Gd3Pd2SiAs2 (Cmcm)

The starting structure is that of Y3Rh2Si3 (Cmcm), with Y replaced by Gd, the Si on one of its sites replaced by As, and Rh replaced by Pd.

Method
VASP relaxed the atoms and the lattice in PBE+U, with PBE PAW potentials (Si, As, Pd, Gd), a 520 eV cutoff, Gaussian smearing of 0.1 eV, U = 6 eV on Gd f and 7×7×2 k-points along the computed cell's own vectors. The spins are collinear and spin–orbit coupling is left out, so no moment has an orbital part. An atom's moment is the part within a sphere round it, so the atoms' moments needn't add up to the cell's. In a test, a search of spin orders like the one below ended with antiparallel spins for three in four known antiferromagnets, and with parallel ones for seven in eight ferromagnets.

Computing times, on virtual CPUs of a shared Intel Xeon server
Method | k-points | Work | Runs | Total CPU time
PBE+U (VASP) | 7×7×2 | 1 cell of 16 atoms, relaxed | 5 | 44 h
A total includes any relaxation, mostly from another method's geometry, and further runs for band edges, spin states, other properties or references, whose cells and meshes can differ.

The PBE+U formation energy is against the pure elements, each relaxed by the same method, and has no fitted corrections. In a test on known compounds, such values lay typically 0.05 eV per atom from measured enthalpies, and over 0.18 in one case of ten. It doesn't show whether the crystal is stable against other compounds.

Structure
The crystal is orthorhombic, Cmcm (No. 63), with a = 4.265 Å, b = 10.922 Å, c = 14.487 Å. These and the sites are of the conventional cell, and the computed one has 16 atoms.

Element | Site | Position | Spin moment in PBE+U (μB)
Si | 4c | 0, 0.6507, 1/4 | −0.05
As | 8f | 0, 0.3817, 0.0464 | −0.05
Pd | 8f | 0, 0.2234, 0.6054 | −0.04
Gd | 8f | 0, 0.0773, 0.1093 | 6.93
Gd | 4c | 0, 0.3590, 1/4 | 6.93

Results
Property | Method and value
Net spin moment of the 16-atom cell | PBE+U gives 43.01 μB
Formation energy | PBE+U gives −0.986 eV/atom
Volume | PBE+U gives 21.09 Å³ per atom

In PBE+U the state given has parallel spins, and no gap or one of under 0.1 eV. Its spins started with sizes of 7 μB on Gd. The crystal was first relaxed from a start with parallel spins, and two other patterns of signs were then tried at that geometry. The first state is the one given. The nearest other had antiparallel spins that cancel, and lay within 1 meV per atom of Gd of it, above or below. So small a difference leaves the true order open. The relaxation kept the symmetry of the atoms and their starting spins. Any distortions of under 0.02 Å were then averaged out.